Relaxed structures: TiPt3

Films of TiPt3 with (111) faces were cut to different thicknesses. Each has the bulk's composition, and bare surfaces. The in-plane lattice was held at the bulk's, and all atoms relaxed.

The (111) surface of TiPt3 (Pm-3m), 11.3 Å film, relaxed in PBEsol (Quantum ESPRESSO):
20
Lattice="5.5088 0 0 -2.7544 4.7708 0 0 0 22.0025" pbc="T T F"
Pt 0 1.624 6.508
Pt -1.348 3.959 6.508
Pt 1.348 3.959 6.508
Ti 2.754 1.59 6.61
Ti 0 3.181 8.591
Pt 1.373 0.793 8.771
Pt 4.136 0.793 8.771
Pt 2.754 3.185 8.771
Ti 0 0 11.001
Pt 2.754 0 11.001
Pt -1.377 2.385 11.001
Pt 1.377 2.385 11.001
Pt 0 1.585 13.232
Pt -1.381 3.978 13.232
Pt 1.381 3.978 13.232
Ti 2.754 1.59 13.412
Ti 0 3.181 15.392
Pt 1.406 0.812 15.495
Pt 4.103 0.812 15.495
Pt 2.754 3.147 15.495

The (111) surface of TiPt3 (Pm-3m), 13.5 Å film, relaxed in PBEsol (Quantum ESPRESSO):
24
Lattice="5.5088 0 0 -2.7544 4.7708 0 0 0 24.2531" pbc="T T F"
Pt 0 1.621 6.496
Pt -1.351 3.96 6.496
Pt 1.351 3.96 6.496
Ti 2.754 1.59 6.62
Ti 0 3.181 8.552
Pt 1.372 0.792 8.772
Pt 4.137 0.792 8.772
Pt 2.754 3.187 8.772
Pt 2.754 0.001 11.008
Pt 1.378 2.385 11.008
Pt 4.131 2.385 11.008
Ti 0 0 11.054
Pt 0 1.59 13.245
Ti 2.754 1.59 13.199
Pt -1.378 3.976 13.245
Pt 1.378 3.976 13.245
Pt 1.383 0.798 15.482
Pt 4.126 0.798 15.482
Pt 2.754 3.174 15.482
Ti 0 3.181 15.702
Ti 0 0 17.633
Pt -1.351 2.401 17.757
Pt 1.351 2.401 17.757
Pt 0 4.74 17.757
